Relaxed structures: In2Ga2SSe3

In In2Ga2SSe3, one In atom in 8 (next to 1 In and 3 S) was replaced by Mn or Zn. All runs used one cell of 32 atoms, in which the atoms and the lattice relaxed.

In2Ga2SSe3 (P3m1), relaxed in r2SCAN+D3(BJ) (VASP):
{"group": "P3m1", "cell": {"a": 3.846, "c": 16.457}, "sites": [["Ga", "1a", 0, 0, 0.1786], ["Ga", "1a", 0, 0, 0.3264], ["In", "1c", "2/3", "1/3", 0.6603], ["In", "1c", "2/3", "1/3", 0.8294], ["S", "1a", 0, 0, 0.5885], ["Se", "1a", 0, 0, 0.9121], ["Se", "1c", "2/3", "1/3", 0.1108], ["Se", "1c", "2/3", "1/3", 0.394]]}

In2Ga2SSe3 (P3m1), relaxed in rev-vdW-DF2 (VASP):
{"group": "P3m1", "cell": {"a": 3.877, "c": 16.478}, "sites": [["Ga", "1a", 0, 0, 0.178], ["Ga", "1a", 0, 0, 0.327], ["In", "1c", "2/3", "1/3", 0.6599], ["In", "1c", "2/3", "1/3", 0.8297], ["S", "1a", 0, 0, 0.5869], ["Se", "1a", 0, 0, 0.9137], ["Se", "1c", "2/3", "1/3", 0.1086], ["Se", "1c", "2/3", "1/3", 0.3961]]}

Mn substituting for In (next to 1 In and 3 S) in In2Ga2SSe3 (P3m1), 1 in 8, spin-polarized, relaxed in r2SCAN+D3(BJ) (VASP):
{"group": "P3m1", "cell": {"a": 7.708, "c": 16.195}, "sites": [["Ga", "1c", "2/3", "1/3", 0.1777], ["Ga", "1c", "2/3", "1/3", 0.3286], ["Ga", "3d", 0.1668, 0.3336, 0.1781], ["Ga", "3d", 0.167, 0.334, 0.3284], ["In", "1a", 0, 0, 0.8138], ["In", "3d", 0.5014, 0.0028, 0.8325], ["In", "3d", 0.5022, 0.0045, 0.6619], ["Mn", "1a", 0, 0, 0.6381], ["S", "1c", "2/3", "1/3", 0.5864], ["S", "3d", 0.1661, 0.3322, 0.5936], ["Se", "1a", 0, 0, 0.1101], ["Se", "1a", 0, 0, 0.3959], ["Se", "1c", "2/3", "1/3", 0.9181], ["Se", "3d", 0.0001, 0.5001, 0.3967], ["Se", "3d", 0.0004, 0.5002, 0.1095], ["Se", "3d", 0.161, 0.3219, 0.9097]]}

Mn substituting for In (next to 1 In and 3 S) in In2Ga2SSe3 (P3m1), 1 in 8, spin-polarized, relaxed in rev-vdW-DF2 (VASP):
{"group": "P3m1", "cell": {"a": 7.766, "c": 16.194}, "sites": [["Ga", "1c", "2/3", "1/3", 0.1771], ["Ga", "1c", "2/3", "1/3", 0.3295], ["Ga", "3d", 0.167, 0.3341, 0.1775], ["Ga", "3d", 0.1672, 0.3345, 0.329], ["In", "1a", 0, 0, 0.808], ["In", "3d", 0.5011, 0.0022, 0.8338], ["In", "3d", 0.5028, 0.0056, 0.6622], ["Mn", "1a", 0, 0, 0.6362], ["S", "1c", "2/3", "1/3", 0.5847], ["S", "3d", 0.1638, 0.3276, 0.594], ["Se", "1a", 0, 0, 0.108], ["Se", "1a", 0, 0, 0.3978], ["Se", "1c", "2/3", "1/3", 0.9204], ["Se", "3d", 0.0003, 0.5001, 0.3994], ["Se", "3d", 0.0004, 0.5002, 0.1069], ["Se", "3d", 0.1585, 0.3171, 0.9101]]}

Zn substituting for In (next to 1 In and 3 S) in In2Ga2SSe3 (P3m1), 1 in 8, spin-polarized, relaxed in r2SCAN+D3(BJ) (VASP):
{"group": "P3m1", "cell": {"a": 7.689, "c": 16.06}, "sites": [["Ga", "1c", "2/3", "1/3", 0.1775], ["Ga", "1c", "2/3", "1/3", 0.3296], ["Ga", "3d", 0.1666, 0.3332, 0.3296], ["Ga", "3d", 0.1666, 0.3333, 0.1777], ["In", "1a", 0, 0, 0.8143], ["In", "3d", 0.0006, 0.5003, 0.8314], ["In", "3d", 0.0012, 0.5006, 0.6587], ["S", "1c", "2/3", "1/3", 0.5864], ["S", "3d", 0.1616, 0.3232, 0.591], ["Se", "1a", 0, 0, 0.1089], ["Se", "1a", 0, 0, 0.398], ["Se", "1c", "2/3", "1/3", 0.9159], ["Se", "3d", 0.0003, 0.5001, 0.3979], ["Se", "3d", 0.0004, 0.5002, 0.1088], ["Se", "3d", 0.1617, 0.3234, 0.9116], ["Zn", "1a", 0, 0, 0.6487]]}

Zn substituting for In (next to 1 In and 3 S) in In2Ga2SSe3 (P3m1), 1 in 8, spin-polarized, relaxed in rev-vdW-DF2 (VASP):
{"group": "P3m1", "cell": {"a": 7.749, "c": 16.092}, "sites": [["Ga", "1c", "2/3", "1/3", 0.1765], ["Ga", "1c", "2/3", "1/3", 0.3297], ["Ga", "3d", 0.1666, 0.3333, 0.3298], ["Ga", "3d", 0.1667, 0.3334, 0.1769], ["In", "1a", 0, 0, 0.8134], ["In", "3d", 0.0016, 0.5008, 0.8326], ["In", "3d", 0.0017, 0.5008, 0.659], ["S", "1c", "2/3", "1/3", 0.5859], ["S", "3d", 0.162, 0.324, 0.5895], ["Se", "1a", 0, 0, 0.1066], ["Se", "1a", 0, 0, 0.3997], ["Se", "1c", "2/3", "1/3", 0.9177], ["Se", "3d", 0.0002, 0.5001, 0.3998], ["Se", "3d", 0.0005, 0.5003, 0.1063], ["Se", "3d", 0.161, 0.322, 0.9137], ["Zn", "1a", 0, 0, 0.6476]]}
